Relaxed structures from a DFT study of P on Li's site in LiNbO3 (R3c)

They can include metastable forms and reference structures, such as a clean host or a free molecule. Learned potentials proposed many of the starting structures, and made any amorphous part.

A periodic cell (Li37Nb38O114P), relaxed in r2SCAN:
190
Lattice="7.7065 10.3818 4.6279 12.8441 -1.4831 -4.6279 -5.1376 11.8649 -4.6279" pbc="T T T"
O 8.395 8.901 -7.619
O 6.07 10.504 -7.554
O 8.62 11.712 -7.592
Li 5.14 8.877 -6.904
Li 10.272 8.89 -6.928
Li 7.71 13.352 -6.906
Nb 10.278 5.935 -6.203
Nb 2.59 10.402 -6.226
Nb 7.708 10.372 -6.241
Nb 10.263 14.842 -6.218
O 12.188 3.183 -5.405
O 6.816 5.767 -5.355
O 4.478 7.493 -5.366
O 1.589 9.028 -5.364
O 11.838 9.037 -5.356
O 1.878 11.933 -5.36
O 12.139 11.934 -5.375
O 11.95 14.659 -5.372
O 9.589 16.385 -5.363
O 9.289 4.564 -5.337
O 11.957 5.809 -5.344
O 9.583 7.473 -5.334
O 6.728 9.017 -5.322
O -0.845 10.218 -5.348
O 4.249 10.223 -5.329
O 9.383 10.197 -5.339
O 7.038 11.913 -5.328
O 4.135 13.464 -5.345
O 9.285 13.474 -5.339
O 6.808 14.641 -5.344
O 11.887 17.896 -5.337
Li 10.286 2.947 -4.637
Li 2.594 7.445 -4.62
Li 7.705 7.408 -4.587
Li 12.833 7.431 -4.603
Li -0.028 11.884 -4.639
Li 5.143 11.866 -4.584
Li 10.267 11.862 -4.59
Li 7.725 16.297 -4.606
Li 12.864 16.31 -4.61
Nb 10.309 -0.046 -3.909
Nb 7.697 4.452 -3.9
Nb 12.834 4.455 -3.916
Nb 0.011 8.905 -3.909
Nb 5.163 8.913 -3.903
Nb 10.252 8.916 -3.899
Nb 2.563 13.333 -3.903
Nb 7.704 13.324 -3.898
Nb -2.616 13.382 -3.915
Nb 12.816 13.357 -3.911
Nb 10.288 17.805 -3.91
Nb 15.456 17.768 -3.906
O 8.605 -0.172 -3.057
O 3.544 3.112 -3.052
O 13.516 6.018 -3.054
O -1.598 11.969 -3.083
O 13.801 11.982 -3.068
O 0.867 13.178 -3.051
O 3.244 14.893 -3.053
O 13.528 14.9 -3.054
O 6.137 16.394 -3.058
O 3.472 17.614 -3.058
O 8.608 17.606 -3.053
O 13.747 17.629 -3.082
O 5.802 1.541 -3.034
O 10.962 1.542 -3.018
O 8.683 3.087 -3.028
O 13.836 3.088 -3.044
O 6.019 4.267 -3.021
O 11.167 4.277 -3.031
O 3.282 6.017 -3.043
O 8.379 5.99 -3.04
O 6.139 7.549 -3.008
O 1.012 7.551 -3.036
O 11.262 7.553 -3.036
O -1.667 8.72 -3.035
O 3.474 8.731 -3.045
O 8.596 8.735 -2.994
O 13.714 8.742 -3.045
O 0.692 10.443 -3.028
O 5.828 10.441 -2.994
O 16.082 10.444 -3.028
O 10.941 10.452 -3.017
O 3.541 11.985 -3.031
O 8.683 11.974 -2.999
O 6.024 13.158 -3.022
O 11.155 13.183 -3.04
O 16.279 13.176 -3.038
O -1.895 14.864 -3.041
O 8.396 14.878 -3.043
O 0.991 16.434 -3.047
O 11.27 16.436 -3.043
O 16.393 16.409 -3.011
O 10.971 19.338 -3.033
Li 7.69 1.481 -2.314
Li 5.159 5.936 -2.306
Li 10.262 5.942 -2.337
Li 15.329 5.888 -2.318
Li -0.017 6.011 -2.299
Li 2.579 10.381 -2.317
Li 12.817 10.396 -2.282
Li 0.002 14.835 -2.292
Li 5.128 14.809 -2.298
Li 10.277 14.829 -2.3
Li 15.394 14.823 -2.274
Li 7.836 19.23 -2.309
Li 7.704 10.384 -2.149
Nb 17.805 7.397 -1.759
Nb -0.023 3.101 -1.696
Nb 5.266 20.478 -1.73
Nb 5.113 2.948 -1.61
Nb 10.292 2.907 -1.63
Nb 2.583 7.434 -1.596
Nb 7.705 7.435 -1.562
Nb 12.836 7.409 -1.599
Nb -0.06 11.878 -1.641
Nb 5.159 11.867 -1.56
Nb 10.253 11.864 -1.558
Nb 15.363 11.889 -1.584
Nb 2.551 16.313 -1.615
Nb 7.714 16.301 -1.603
Nb 12.857 16.329 -1.613
O 4.055 1.579 -0.773
O 19.303 10.918 -0.799
O 1.883 17.868 -0.751
O 1.598 2.712 -0.709
O 6.774 2.776 -0.722
O 4.425 4.496 -0.72
O 9.58 4.484 -0.74
O 6.709 6.039 -0.72
O 11.869 6.02 -0.749
O 1.617 6.083 -0.698
O 9.408 7.208 -0.744
O 14.527 7.241 -0.73
O 4.265 7.263 -0.718
O 12.139 8.945 -0.715
O 17.38 8.937 -0.706
O 1.88 8.973 -0.73
O 4.119 10.506 -0.713
O 14.38 10.491 -0.748
O 1.643 11.709 -0.721
O 11.946 11.697 -0.707
O 4.424 13.423 -0.733
O 9.595 13.444 -0.733
O 14.677 13.441 -0.732
O 1.569 14.958 -0.736
O 6.711 14.957 -0.742
O 11.863 14.975 -0.729
O 4.246 16.149 -0.749
O 9.406 16.164 -0.748
O 7.041 17.852 -0.723
O 4.211 19.28 -0.714
O 7.078 8.941 -0.628
O 9.289 10.547 -0.632
O 6.769 11.675 -0.639
O 16.952 11.723 -0.645
Li 5.181 8.945 -0.054
Li 2.539 4.45 0.009
Li 7.677 4.424 -0.01
Li 10.23 8.895 -0.041
Li 15.407 8.926 0.027
Li 7.702 13.328 -0.015
Li 2.545 13.382 0.01
Li 12.824 13.36 0.019
Li 5.186 17.747 0.056
Nb 10.253 5.817 0.639
Nb 5.12 5.913 0.687
Nb 12.835 10.368 0.715
Nb 2.496 10.467 0.658
Nb 5.089 14.866 0.683
Nb 10.286 14.876 0.696
Nb 7.743 10.38 0.946
O 8.83 8.872 1.524
O 5.911 10.187 1.545
O 8.436 12.093 1.518
O 6.131 13.519 1.508
O 3.451 5.74 1.584
O 11.083 7.362 1.552
O 5.803 7.46 1.59
O 3.468 9.006 1.621
O 13.864 9.021 1.575
O 11.186 10.172 1.628
O 8.598 14.789 1.573
O 5.798 16.397 1.577
Li 7.69 7.363 2.267
Li 5.121 11.929 2.298
Li 10.299 11.89 2.261
P 7.759 10.241 3.616
O 7.005 8.747 3.739
O 9.398 10.18 3.825

A periodic cell (Li37Nb38O114P, charge +1, atomic moments summing to 0.9 μB), relaxed in r2SCAN:
190
Lattice="7.7065 10.3818 4.6279 12.8441 -1.4831 -4.6279 -5.1376 11.8649 -4.6279" pbc="T T T"
O 8.381 9.115 -7.906
O 8.618 11.512 -7.903
O 6.096 10.539 -7.569
Li 5.141 8.876 -6.954
Li 10.313 8.919 -6.962
Li 7.719 13.367 -6.966
Nb 10.304 5.955 -6.256
Nb 2.602 10.372 -6.253
Nb 7.668 10.361 -6.159
Nb 10.264 14.865 -6.223
O 12.192 3.093 -5.393
O 9.302 4.572 -5.368
O 6.836 5.759 -5.366
O 11.961 5.779 -5.36
O 9.584 7.494 -5.405
O 1.607 9.015 -5.365
O 11.862 9.015 -5.377
O -0.838 10.191 -5.379
O 4.271 10.201 -5.363
O 9.397 10.208 -5.407
O 1.903 11.918 -5.379
O 7.038 11.935 -5.385
O 12.157 11.914 -5.371
O 4.157 13.449 -5.373
O 9.272 13.445 -5.421
O 6.825 14.655 -5.363
O 11.931 14.662 -5.351
O 9.561 16.379 -5.358
O 11.805 17.899 -5.393
O 4.462 7.489 -5.349
O 6.759 8.968 -5.343
O -3.237 11.816 -5.194
Li 10.307 2.957 -4.649
Li 2.581 7.412 -4.628
Li 7.727 7.389 -4.604
Li 12.86 7.425 -4.625
Li 0.069 11.811 -4.647
Li 5.154 11.863 -4.611
Li 10.296 11.876 -4.633
Li 7.709 16.325 -4.621
Li 12.777 16.302 -4.638
P -4.669 11.814 -4.408
Nb 15.372 17.598 -4.086
Nb 7.769 4.451 -3.969
Nb -2.285 13.447 -4.025
Nb 10.286 -0.013 -3.931
Nb 12.846 4.453 -3.926
Nb 0.029 8.898 -3.928
Nb 5.115 8.89 -3.908
Nb 10.283 8.895 -3.935
Nb 2.58 13.299 -3.943
Nb 12.865 13.347 -3.93
Nb 7.736 13.366 -3.92
Nb 10.288 17.807 -3.931
O 8.596 -0.177 -3.064
O 5.824 1.541 -3.066
O 3.575 3.089 -3.073
O 8.703 3.083 -3.056
O 13.855 3.073 -3.076
O 6.042 4.291 -3.063
O 3.267 6.007 -3.06
O 8.402 5.987 -3.061
O 13.535 5.995 -3.052
O 1.009 7.529 -3.056
O 11.269 7.535 -3.065
O -1.658 8.728 -3.058
O 8.607 8.713 -3.056
O 13.74 8.727 -3.054
O 0.701 10.441 -3.055
O 5.843 10.435 -3.059
O 10.959 10.432 -3.064
O -1.543 12.001 -3.053
O 3.574 11.962 -3.056
O 8.703 11.973 -3.074
O 13.829 11.973 -3.056
O 0.9 13.168 -3.071
O 6.055 13.159 -3.064
O 11.165 13.158 -3.069
O 16.316 13.162 -3.059
O 3.284 14.847 -3.064
O 8.436 14.886 -3.056
O 1 16.409 -3.077
O 6.159 16.401 -3.083
O 11.277 16.447 -3.061
O 16.438 16.427 -3.053
O 3.459 17.596 -3.052
O 8.605 17.617 -3.061
O 10.976 19.347 -3.055
O 10.977 1.546 -3.048
O 11.173 4.272 -3.05
O 6.133 7.54 -3.042
O 3.456 8.742 -3.036
O 16.11 10.435 -3.038
O -1.808 14.919 -3.027
O 13.533 14.88 -3.043
O 13.744 17.631 -3.028
Li 7.714 1.463 -2.337
Li 0.011 5.946 -2.323
Li 10.285 5.934 -2.337
Li 15.411 5.936 -2.324
Li 5.141 5.967 -2.323
Li 2.574 10.383 -2.291
Li 7.726 10.377 -2.297
Li 12.84 10.382 -2.317
Li 0.067 14.838 -2.263
Li 5.185 14.797 -2.317
Li 10.321 14.829 -2.317
Li 15.428 14.816 -2.307
Li 7.778 19.247 -2.315
Nb 5.226 3.046 -1.717
Nb 2.605 16.23 -1.68
Nb 5.251 20.611 -1.737
Nb 10.298 2.926 -1.633
Nb 0.023 3.026 -1.649
Nb 2.567 7.418 -1.607
Nb 7.705 7.417 -1.611
Nb 12.853 7.415 -1.618
Nb 17.959 7.394 -1.649
Nb 0.018 11.867 -1.601
Nb 5.161 11.851 -1.61
Nb 10.277 11.873 -1.623
Nb 15.402 11.863 -1.612
Nb 7.723 16.321 -1.618
Nb 12.884 16.351 -1.632
O 4.185 1.57 -0.789
O 6.822 2.782 -0.752
O 4.438 4.479 -0.753
O 6.712 6.034 -0.759
O 11.851 6.051 -0.753
O 4.252 7.218 -0.757
O 19.428 10.723 -0.781
O 4.473 13.401 -0.754
O 1.558 14.909 -0.767
O 6.725 14.956 -0.762
O 11.855 14.972 -0.753
O 4.261 16.131 -0.756
O 1.624 20.341 -0.846
O 1.688 2.747 -0.717
O 9.568 4.475 -0.748
O 1.586 6.061 -0.732
O 9.383 7.225 -0.734
O 14.519 7.252 -0.734
O 7.037 8.947 -0.722
O 12.146 8.948 -0.727
O 17.351 8.94 -0.711
O 1.89 8.965 -0.74
O 4.163 10.5 -0.734
O 9.275 10.51 -0.743
O 14.408 10.491 -0.742
O 1.702 11.691 -0.738
O 6.83 11.684 -0.724
O 11.945 11.677 -0.742
O 17.031 11.711 -0.69
O 9.597 13.41 -0.747
O 14.722 13.421 -0.749
O 9.397 16.148 -0.745
O 1.839 17.721 -0.703
O 7.039 17.856 -0.74
O 4.145 19.407 -0.72
Li 10.259 8.904 -0.064
Li 12.837 13.351 -0.063
Li 7.689 4.442 -0.037
Li 2.545 4.489 -0.012
Li 5.143 8.88 -0.014
Li 15.426 8.909 -0.003
Li 2.588 13.347 -0.003
Li 7.718 13.364 -0.016
Li 5.174 17.792 0.009
Nb 10.263 5.837 0.635
Nb 5.129 5.906 0.684
Nb 2.573 10.391 0.701
Nb 7.723 10.39 0.718
Nb 12.85 10.364 0.69
Nb 5.143 14.84 0.687
Nb 10.312 14.855 0.673
O 5.805 7.457 1.517
O 6.166 13.489 1.53
O 3.454 5.744 1.574
O 10.976 7.383 1.61
O 3.562 9.005 1.558
O 8.728 9.026 1.585
O 13.841 9.013 1.581
O 6.048 10.197 1.591
O 11.166 10.202 1.602
O 8.411 11.922 1.602
O 8.623 14.677 1.556
O 5.832 16.382 1.567
Li 7.69 7.431 2.208
Li 10.301 11.899 2.203
Li 5.169 11.888 2.316

A periodic cell (Li37Nb38O114P, charge +3, atomic moments summing to 0.9 μB), relaxed in r2SCAN:
190
Lattice="7.7065 10.3818 4.6279 12.8441 -1.4831 -4.6279 -5.1376 11.8649 -4.6279" pbc="T T T"
P 7.694 10.393 -9.019
O 8.261 9.163 -7.886
O 6.315 10.512 -7.91
O 8.47 11.536 -7.897
Li 5.142 8.898 -6.989
Li 10.255 8.895 -6.988
Li 7.698 13.337 -6.974
Nb 10.296 5.933 -6.22
Nb 2.558 10.35 -6.222
Nb 10.251 14.842 -6.223
Nb 7.705 10.369 -6.143
O 9.578 7.491 -5.388
O 6.717 8.986 -5.383
O 11.849 9.006 -5.363
O 4.265 10.197 -5.389
O 9.403 10.221 -5.39
O 1.895 11.92 -5.365
O 6.989 11.929 -5.405
O 12.168 11.912 -5.364
O 9.262 13.447 -5.389
O 4.128 13.472 -5.361
O 11.938 14.634 -5.36
O 6.815 14.655 -5.363
O 12.164 2.942 -5.339
O 9.272 4.579 -5.346
O 6.801 5.74 -5.344
O 11.953 5.732 -5.342
O 4.434 7.481 -5.349
O 1.562 9.018 -5.341
O -0.952 10.22 -5.334
O 9.602 16.379 -5.345
O 11.92 17.971 -5.334
Li 0.026 11.831 -4.653
Li 10.287 3.011 -4.643
Li 2.552 7.415 -4.608
Li 7.709 7.39 -4.613
Li 12.844 7.403 -4.612
Li 5.12 11.865 -4.626
Li 10.287 11.873 -4.618
Li 7.706 16.314 -4.614
Li 12.795 16.31 -4.632
Nb 10.183 0.114 -4.009
Nb -2.454 13.354 -4.011
Nb 15.401 17.642 -4.032
Nb 7.724 4.444 -3.923
Nb 12.852 4.439 -3.905
Nb -0.021 8.89 -3.908
Nb 5.105 8.889 -3.913
Nb 10.291 8.874 -3.918
Nb 2.556 13.32 -3.924
Nb 7.709 13.366 -3.921
Nb 12.844 13.369 -3.935
Nb 10.265 17.806 -3.906
O 10.979 1.532 -3.061
O 3.573 3.105 -3.069
O 8.698 3.07 -3.058
O 11.164 4.254 -3.053
O 6.126 7.54 -3.053
O 8.602 8.711 -3.063
O 0.67 10.438 -3.051
O 5.813 10.438 -3.067
O 10.958 10.428 -3.061
O 16.085 10.44 -3.059
O -1.614 11.961 -3.06
O 8.699 11.983 -3.07
O 0.868 13.157 -3.065
O 6.029 13.162 -3.062
O 11.176 13.162 -3.055
O 11.273 16.442 -3.062
O 3.451 17.587 -3.05
O 10.961 19.365 -3.055
O 8.648 -0.173 -3.023
O 5.819 1.541 -3.036
O 13.851 3.065 -3.049
O 6.027 4.263 -3.022
O 3.244 5.997 -3.038
O 8.389 5.98 -3.044
O 13.529 5.966 -3.026
O 0.975 7.542 -3.026
O 11.273 7.52 -3.04
O -1.709 8.707 -3.044
O 3.445 8.722 -3.03
O 13.738 8.712 -3.04
O 3.548 11.978 -3.044
O 13.847 11.981 -3.028
O 16.313 13.17 -3.043
O -1.923 14.83 -3.024
O 3.238 14.876 -3.022
O 8.399 14.888 -3.042
O 13.532 14.888 -3.048
O 0.977 16.435 -3.045
O 6.146 16.417 -3.046
O 16.37 16.447 -3.005
O 8.606 17.634 -3.027
O 13.722 17.645 -3.036
Li 7.689 1.485 -2.278
Li 0.008 5.928 -2.311
Li 10.274 5.924 -2.308
Li 15.415 5.935 -2.304
Li 5.143 5.951 -2.301
Li 2.558 10.376 -2.312
Li 7.705 10.376 -2.328
Li 12.827 10.378 -2.334
Li 0.008 14.826 -2.286
Li 5.146 14.808 -2.315
Li 10.289 14.834 -2.318
Li 15.412 14.812 -2.29
Li 7.691 19.28 -2.301
Nb 0.073 2.989 -1.675
Nb 17.947 7.464 -1.658
Nb 2.597 16.28 -1.651
Nb 5.133 20.742 -1.669
Nb 5.158 3.004 -1.647
Nb 10.275 2.963 -1.603
Nb 2.563 7.405 -1.591
Nb 7.705 7.418 -1.612
Nb 12.854 7.415 -1.598
Nb -0.012 11.854 -1.612
Nb 5.144 11.857 -1.618
Nb 10.274 11.862 -1.625
Nb 15.358 11.863 -1.644
Nb 7.688 16.312 -1.598
Nb 12.869 16.368 -1.634
O 4.069 1.539 -0.792
O 7.02 8.961 -0.756
O 17.295 8.988 -0.754
O 9.282 10.499 -0.755
O 6.819 11.686 -0.754
O 17.171 11.674 -0.79
O 1.826 17.91 -0.769
O 1.695 2.785 -0.747
O 6.782 2.78 -0.72
O 4.449 4.483 -0.708
O 9.576 4.489 -0.73
O 1.555 6.038 -0.735
O 6.696 6.066 -0.728
O 11.857 6.062 -0.707
O 4.232 7.237 -0.701
O 9.376 7.225 -0.728
O 14.541 7.221 -0.741
O 1.88 8.945 -0.713
O 12.167 8.941 -0.706
O 4.139 10.504 -0.734
O 14.454 10.499 -0.713
O 1.668 11.683 -0.728
O 11.954 11.668 -0.739
O 4.472 13.409 -0.733
O 9.602 13.402 -0.74
O 14.742 13.389 -0.729
O 6.717 14.948 -0.707
O 1.568 14.962 -0.732
O 11.844 14.977 -0.742
O 4.222 16.15 -0.704
O 9.368 16.142 -0.719
O 7.019 17.86 -0.726
O 4.069 19.431 -0.673
O 1.438 -0.005 -0.606
Li 2.564 4.474 0.01
Li 7.691 4.455 -0.004
Li 5.148 8.921 -0.034
Li 10.262 8.895 -0.025
Li 15.395 8.866 0.006
Li 7.731 13.324 -0.038
Li 2.579 13.357 -0.043
Li 12.832 13.351 -0.03
Li 5.153 17.808 -0.001
Nb 10.285 5.904 0.687
Nb 5.148 5.951 0.729
Nb 2.548 10.395 0.68
Nb 7.71 10.376 0.677
Nb 12.819 10.384 0.716
Nb 5.148 14.807 0.726
Nb 10.323 14.857 0.654
O 8.689 9.004 1.549
O 6.021 10.219 1.536
O 8.408 11.92 1.541
O 3.465 5.739 1.596
O 5.858 7.484 1.638
O 3.584 9.045 1.622
O 13.841 9.033 1.598
O 11.142 10.233 1.607
O 6.12 13.426 1.631
O 8.616 14.617 1.608
O 5.809 16.363 1.603
O 10.895 7.437 1.663
Li 7.779 7.371 2.185
Li 5.083 11.839 2.167
Li 10.296 11.924 2.151
O 6.914 9.142 4.01
O 6.985 11.693 4.008

A periodic cell (Li15Nb16O48P, charge +2), relaxed in r2SCAN:
80
Lattice="-5.1376 -8.8986 0 -10.2753 0 0 -5.1376 -2.9662 -9.2559" pbc="T T T"
Li -7.813 -7.423 -9.219
Li -12.8 -7.317 -9.221
Li -10.208 -3.051 -9.223
P -5.131 -2.966 -8.841
Nb -17.789 -10.371 -8.629
Nb -12.933 -10.222 -8.623
Nb -15.501 -6.096 -8.626
Nb -10.273 -5.93 -8.53
O -9.448 -10.734 -7.834
O -14.843 -4.244 -7.834
O -6.529 -2.82 -7.837
O -9.275 -7.302 -7.658
O -11.963 -6.116 -7.659
O -9.587 -4.379 -7.658
O -14.499 -10.568 -7.64
O -17.309 -8.853 -7.632
O -12.159 -8.829 -7.624
O -14.429 -7.277 -7.632
O -6.823 -6.113 -7.624
O -11.843 -2.849 -7.624
Li -10.269 -8.882 -6.969
Li -12.83 -4.457 -6.972
Li -7.723 -4.458 -6.97
Li -15.41 -8.9 -6.812
Nb -12.84 -7.388 -6.195
Nb -7.731 -7.422 -6.194
Nb -10.258 -2.982 -6.197
Nb -5.136 -2.962 -6.056
O -11.005 -10.313 -5.356
O -8.735 -8.821 -5.379
O -13.549 -5.827 -5.371
O -8.551 -3.152 -5.368
O -13.704 -3.113 -5.356
O -16.062 -10.331 -5.332
O -13.846 -8.746 -5.331
O -16.333 -7.616 -5.322
O -11.169 -7.578 -5.315
O -8.404 -5.878 -5.32
O -6.115 -4.369 -5.349
O -11.258 -4.339 -5.324
Li -10.276 -5.931 -4.697
Li -17.936 -10.354 -4.606
Li -12.889 -10.356 -4.602
Li -15.408 -5.981 -4.598
Nb -15.409 -8.896 -3.879
Nb -10.272 -8.886 -3.906
Nb -12.831 -4.453 -3.905
Nb -7.716 -4.451 -3.906
O -11.937 -9.084 -3.051
O -6.82 -9.103 -3.028
O -9.549 -7.354 -3.014
O -14.743 -7.34 -3.022
O -11.865 -5.847 -3.014
O -6.723 -5.796 -3.041
O -9.41 -4.598 -3.013
O -4.245 -4.607 -3.046
O -12.17 -2.918 -3.049
O -7.001 -2.919 -3.044
O -9.261 -1.357 -3.021
O -4.167 -1.376 -3.043
Li -12.89 -7.461 -2.344
Li -7.637 -7.442 -2.336
Li -10.292 -2.892 -2.335
Li -5.136 -2.967 -2.248
Nb -10.27 -5.932 -1.709
Nb -5.118 -5.883 -1.61
Nb -7.676 -1.522 -1.61
Nb -2.621 -1.488 -1.611
O -13.351 -8.836 -0.729
O -8.364 -8.827 -0.708
O -11.182 -7.311 -0.696
O -6.223 -7.145 -0.729
O -13.744 -6.139 -0.697
O -8.63 -6.028 -0.688
O -11.013 -4.471 -0.679
O -5.818 -4.358 -0.718
O -3.591 -2.858 -0.718
O -8.72 -2.827 -0.698
O -11.251 -1.83 -0.737
O -6.006 -1.684 -0.714

A periodic cell (Li15Nb16O48P, charge +2), relaxed in r2SCAN:
80
Lattice="-5.1376 -8.8986 0 -10.2753 0 0 -5.1376 -2.9662 -9.2559" pbc="T T T"
P -5.14 -2.965 -9.238
Nb -17.864 -10.288 -8.509
Nb -12.993 -10.323 -8.509
Nb -15.396 -6.083 -8.501
Nb -10.276 -5.932 -8.512
O -14.645 -10.513 -7.653
O -12.147 -8.856 -7.685
O -17.199 -8.763 -7.655
O -11.956 -6.158 -7.656
O -6.824 -6.077 -7.695
O -11.878 -2.86 -7.687
O -14.417 -7.425 -7.644
O -9.26 -7.277 -7.649
O -9.629 -4.381 -7.648
O -9.195 -10.367 -7.469
O -14.649 -4.656 -7.468
O -6.987 -2.775 -7.461
Li -10.277 -8.833 -6.913
Li -12.79 -4.494 -6.931
Li -7.774 -4.478 -6.919
Li -15.418 -8.905 -6.819
Nb -5.141 -2.965 -6.548
Nb -12.857 -7.433 -6.209
Nb -7.693 -7.419 -6.214
Nb -10.293 -2.95 -6.213
O -8.387 -5.853 -5.352
O -16.14 -10.319 -5.336
O -10.886 -10.333 -5.34
O -13.835 -8.819 -5.337
O -8.665 -8.722 -5.292
O -16.286 -7.572 -5.332
O -11.157 -7.611 -5.345
O -13.504 -5.939 -5.287
O -11.289 -4.344 -5.349
O -6.155 -4.264 -5.34
O -13.786 -3.201 -5.332
O -8.671 -3.143 -5.292
Li -7.771 -10.375 -4.737
Li -15.383 -5.889 -4.726
Li -7.69 -1.541 -4.74
Li -10.275 -5.934 -4.608
Nb -10.382 -8.931 -3.983
Nb -7.629 -4.523 -3.994
Nb -12.821 -4.343 -3.996
Nb -15.413 -8.897 -3.902
O -9.333 -4.672 -3.052
O -11.996 -9.059 -2.971
O -6.813 -9.056 -3.009
O -14.714 -7.377 -3.006
O -9.649 -7.384 -3.049
O -6.709 -5.848 -2.972
O -11.847 -5.743 -3.039
O -4.231 -4.645 -2.98
O -12.133 -2.884 -2.974
O -7.041 -2.911 -2.983
O -9.314 -1.376 -3.009
O -4.149 -1.346 -2.975
Li -7.804 -7.42 -2.39
Li -12.803 -7.326 -2.387
Li -10.228 -3.053 -2.39
Li -5.134 -2.973 -2.352
Nb -10.28 -5.932 -1.694
Nb -5.035 -5.862 -1.682
Nb -7.705 -1.613 -1.684
Nb -2.683 -1.425 -1.681
O -11.317 -7.3 -0.766
O -8.574 -6.152 -0.765
O -10.935 -4.351 -0.761
O -8.392 -8.824 -0.697
O -13.726 -6.126 -0.697
O -5.801 -4.447 -0.697
O -8.727 -2.845 -0.699
O -3.541 -2.8 -0.705
O -6.097 -1.663 -0.692
O -13.909 -8.893 -0.555
O -5.897 -7.595 -0.555
O -11.036 -1.303 -0.554
Li -7.664 -4.493 0.001
Li -2.562 -4.398 -0.009
Li -5.197 -0.023 -0.008
